Computed properties of HgZnAsI (P3m1)

HgZnAsI was modelled from CdZnAsI (P3m1; itself made from ZnTe by substitution) by replacing Cd by Hg.

VASP relaxed the cell in PBE+D3(BJ), with PBE PAW potentials (Zn, As, I, Hg), a 450 eV cutoff, Gaussian smearing of 0.02 eV. That geometry also served for the hybrid HSE06 (VASP). A copy was also relaxed with the machine-learned potential PET-MAD-S 1.6+D3(BJ).

Computing times, on virtual CPUs of a shared server
Method | k-points | One run
PBE+D3(BJ) (VASP) | 8×8×4 | not given
r2SCAN+D3(BJ) (GPAW) | 8×8×4 | 2.3 min on 2 CPUs
HSE06 (VASP) | 4×4×2 | not given
PET-MAD-S 1.6+D3(BJ) | n/a | under 1 s on 1 CPU
One run is the wall time to compute the 4-atom cell from scratch, at fixed geometry with those k-points, plus any analysis of its bands, orbitals and charges, which differs between methods.

Spin-orbit coupling is left out of the properties listed below, though the crystal holds Hg and I. The formation energy's elemental references include the I2 molecule.

The crystal is trigonal (P3m1). Its primitive cell in JSON:
{"lattice_angstrom": [[4.2281, 0.0, 0.0], [-2.1141, 3.6617, 0.0], [0.0, 0.0, 7.5644]], "species": ["Zn", "As", "Hg", "I"], "fractional": [[0.3333, 0.6667, 0.9335], [0.6667, 0.3333, 0.9089], [0.6667, 0.3333, 0.5746], [0.3333, 0.6667, 0.3331]]}

Zn has 3 As at 2.45 and 1 I at 3.02 Å; Hg has 1 As at 2.53 and 3 I at 3.05 Å.

Property | PBE+D3(BJ) | HSE06 | PET-MAD-S 1.6+D3(BJ)
Band gap (eV) | 0.00 | 0.57 | n/a
Formation energy (eV/atom) | −0.224 | n/a | −0.318
Volume per atom (Å³) | 29.28 | n/a | 28.91
Highest TO phonon at Γ (cm⁻¹) | 233 | n/a | 249

It has no band gap in PBE+D3(BJ).

At 0 K, PBE+D3(BJ) in the program GPAW finds no imaginary vibration at the zone centre, though PET-MAD-S 1.6+D3(BJ) finds a vibration that is very soft or unstable.